Relaxed structures: Tl2TiO3

Films of Tl2TiO3 with (100) faces were cut to different thicknesses. Each has the bulk's composition, and bare surfaces. The in-plane lattice was held at the bulk's, and all atoms relaxed.

Tl2TiO3 (Pnma), relaxed in r2SCAN (VASP):
{"group": "Pnma", "cell": {"a": 12.742, "b": 3.834, "c": 9.859}, "sites": [["O", "4c", 0.0603, 0.25, 0.4991], ["O", "4c", 0.1759, 0.75, 0.3463], ["O", "4c", 0.1772, 0.75, 0.6506], ["Ti", "4c", 0.0979, 0.75, 0.4991], ["Tl", "4c", 0.1295, 0.25, 0.1884], ["Tl", "4c", 0.1311, 0.25, 0.8088]]}

Tl2TiO3 (Pnma), relaxed in PBEsol (GPAW):
{"group": "Pnma", "cell": {"a": 12.619, "b": 3.825, "c": 9.739}, "sites": [["O", "4c", 0.0608, 0.25, 0.4993], ["O", "4c", 0.1771, 0.75, 0.3448], ["O", "4c", 0.1783, 0.75, 0.6524], ["Ti", "4c", 0.0983, 0.75, 0.4992], ["Tl", "4c", 0.1282, 0.25, 0.1887], ["Tl", "4c", 0.1296, 0.25, 0.8088]]}

The (100) surface of Tl2TiO3 (Pnma), 6.3 Å film, relaxed in r2SCAN (VASP):
12
Lattice="3.8338 0 0 0 9.8603 0 0 0 17.4995" pbc="T T F"
Tl 0.958 7.84 5.816
O 2.875 3.789 6.332
Tl 0.958 2.364 6.643
O 2.875 6.775 6.807
Ti 2.875 5.124 7.532
O 0.958 4.913 7.968
O 2.875 4.948 9.532
Ti 0.958 4.736 9.968
O 0.958 3.086 10.692
Tl 2.875 7.496 10.856
O 0.958 6.071 11.168
Tl 2.875 2.02 11.683

The (100) surface of Tl2TiO3 (Pnma), 6.3 Å film, relaxed in PBEsol (GPAW):
12
Lattice="3.8246 0 0 0 9.7389 0 0 0 17.4995" pbc="T T F"
Tl 0.956 7.833 5.918
O 2.868 3.712 6.346
Tl 0.956 2.317 6.669
O 2.868 6.705 6.797
Ti 2.868 5.058 7.534
O 0.956 4.849 7.971
O 2.868 4.889 9.529
Ti 0.956 4.681 9.966
O 0.956 3.034 10.703
Tl 2.868 7.422 10.83
O 0.956 6.026 11.154
Tl 2.868 1.906 11.581

The (100) surface of Tl2TiO3 (Pnma), 12.6 Å film, relaxed in r2SCAN (VASP):
24
Lattice="3.8338 0 0 0 9.8603 0 0 0 23.8093" pbc="T T F"
Tl 0.958 7.473 5.984
O 2.875 6.139 6.537
O 2.875 3.122 6.874
Tl 0.958 1.7 7.198
Ti 2.875 4.736 7.661
O 0.958 4.72 8.148
O 2.875 5.076 9.648
Tl 2.875 8.251 10.045
Ti 0.958 5.125 10.092
Tl 2.875 2.23 10.619
O 0.958 6.797 10.8
O 0.958 3.792 11.306
O 2.875 8.722 12.504
O 2.875 1.867 13.01
Tl 0.958 7.161 13.19
Ti 2.875 0.195 13.717
Tl 0.958 3.321 13.764
O 0.958 0.146 14.161
O 2.875 9.65 15.661
Ti 0.958 9.666 16.149
Tl 2.875 6.63 16.611
O 0.958 8.052 16.935
O 0.958 1.209 17.273
Tl 2.875 2.543 17.826

The (100) surface of Tl2TiO3 (Pnma), 12.6 Å film, relaxed in PBEsol (GPAW):
24
Lattice="3.8246 0 0 0 9.7389 0 0 0 23.8093" pbc="T T F"
Tl 0.956 7.351 6.223
O 2.868 5.947 6.481
O 2.868 2.948 7.002
Tl 0.956 1.588 7.505
Ti 2.868 4.609 7.677
O 0.956 4.652 8.161
O 2.868 5.04 9.65
Tl 2.868 8.263 10.02
Ti 0.956 5.117 10.083
Tl 2.868 2.279 10.69
O 0.956 6.813 10.735
O 0.956 3.826 11.346
O 2.868 8.695 12.463
O 2.868 1.943 13.074
Tl 0.956 7.148 13.119
Ti 2.868 0.247 13.726
Tl 0.956 3.394 13.79
O 0.956 0.17 14.16
O 2.868 9.521 15.648
Ti 0.956 9.479 16.132
Tl 2.868 6.457 16.305
O 0.956 7.818 16.808
O 0.956 1.078 17.329
Tl 2.868 2.482 17.586

The (100) surface of Tl2TiO3 (Pnma), 18.9 Å film, relaxed in r2SCAN (VASP):
36
Lattice="3.8338 0 0 0 9.8603 0 0 0 30.1191" pbc="T T F"
Tl 0.958 7.542 5.967
O 2.875 6.208 6.511
O 2.875 3.192 6.941
Tl 0.958 1.777 7.281
Ti 2.875 4.833 7.671
O 0.958 4.845 8.149
O 2.875 5.197 9.651
Ti 0.958 5.233 10.094
Tl 2.875 8.361 10.096
Tl 2.875 2.291 10.704
O 0.958 6.898 10.828
O 0.958 3.878 11.285
O 2.875 8.903 12.586
O 2.875 1.984 13.119
Tl 0.958 7.295 13.224
Ti 2.875 0.319 13.845
Tl 0.958 3.517 13.761
O 0.958 0.297 14.345
O 2.875 9.563 15.774
Ti 0.958 9.541 16.274
Tl 2.875 6.343 16.358
Tl 2.875 2.566 16.895
O 0.958 7.876 17.001
O 0.958 0.957 17.533
O 2.875 5.983 18.835
O 2.875 2.963 19.291
Tl 0.958 7.569 19.415
Tl 0.958 1.499 20.023
Ti 2.875 4.627 20.025
O 0.958 4.663 20.468
O 2.875 5.015 21.97
Ti 0.958 5.028 22.448
Tl 2.875 8.084 22.838
O 0.958 6.668 23.178
O 0.958 3.652 23.609
Tl 2.875 2.318 24.152

The (100) surface of Tl2TiO3 (Pnma), 18.9 Å film, relaxed in PBEsol (GPAW):
36
Lattice="3.8246 0 0 0 9.7389 0 0 0 30.1191" pbc="T T F"
Tl 0.956 7.425 6.225
O 2.868 6.037 6.544
O 2.868 3.043 7.089
Tl 0.956 1.686 7.595
Ti 2.868 4.708 7.751
O 0.956 4.75 8.231
O 2.868 5.158 9.715
Tl 2.868 8.356 10.116
Ti 0.956 5.216 10.153
Tl 2.868 2.347 10.802
O 0.956 6.907 10.83
O 0.956 3.909 11.396
O 2.868 8.854 12.581
O 2.868 2.043 13.19
Tl 0.956 7.256 13.214
Ti 2.868 0.357 13.868
Tl 0.956 3.538 13.86
O 0.956 0.329 14.357
O 2.868 9.41 15.762
Tl 2.868 6.201 16.259
Ti 0.956 9.382 16.251
Tl 2.868 2.483 16.905
O 0.956 7.696 16.929
O 0.956 0.885 17.538
O 2.868 5.83 18.723
O 2.868 2.832 19.289
Tl 0.956 7.392 19.317
Tl 0.956 1.382 20.003
Ti 2.868 4.523 19.967
O 0.956 4.581 20.404
O 2.868 4.989 21.888
Ti 0.956 5.03 22.368
Tl 2.868 8.053 22.524
O 0.956 6.696 23.03
O 0.956 3.701 23.575
Tl 2.868 2.314 23.894
